Relaxed structures: CdSn2Zn3O6

Hydrostatic pressure was applied to CdSn2Zn3O6. The atoms and the lattice relaxed at each pressure.

CdSn2Zn3O6 (Pmm2), at 6 GPa, relaxed in PBE+D3(BJ) (VASP):
{"group": "Pmm2", "cell": {"a": 3.196, "b": 14.28, "c": 3.254}, "sites": [["Cd", "1b", 0, 0.5, 0.5394], ["O", "1a", 0, 0, 0.2214], ["O", "1d", 0.5, 0.5, 0.0501], ["O", "2g", 0, 0.2724, 0.1756], ["O", "2h", 0.5, 0.1428, 0.7017], ["Sn", "2h", 0.5, 0.3078, 0.7266], ["Zn", "1c", 0.5, 0, 0.6592], ["Zn", "2g", 0, 0.1363, 0.1611]]}
